Relaxed structures: NaLi2Sb

Hydrostatic pressure was applied to NaLi2Sb. The atoms and the lattice relaxed at each pressure.

NaLi2Sb (Fm-3m), relaxed in LAK (VASP):
{"group": "Fm-3m", "cell": {"a": 6.832}, "sites": [["Li", "8c", 0.25, 0.25, 0.25], ["Na", "4b", 0, 0, 0.5], ["Sb", "4a", 0, 0, 0]]}

NaLi2Sb (Fm-3m), at 2.5 GPa, relaxed in PBEsol (GPAW):
{"group": "Fm-3m", "cell": {"a": 6.62}, "sites": [["Li", "8c", 0.25, 0.25, 0.25], ["Na", "4b", 0, 0, 0.5], ["Sb", "4a", 0, 0, 0]]}

NaLi2Sb (Fm-3m), at 5 GPa, relaxed in PBEsol (GPAW):
{"group": "Fm-3m", "cell": {"a": 6.499}, "sites": [["Li", "8c", 0.25, 0.25, 0.25], ["Na", "4b", 0, 0, 0.5], ["Sb", "4a", 0, 0, 0]]}

NaLi2Sb (Fm-3m), at 7.5 GPa, relaxed in PBEsol (GPAW):
{"group": "Fm-3m", "cell": {"a": 6.401}, "sites": [["Li", "8c", 0.25, 0.25, 0.25], ["Na", "4b", 0, 0, 0.5], ["Sb", "4a", 0, 0, 0]]}
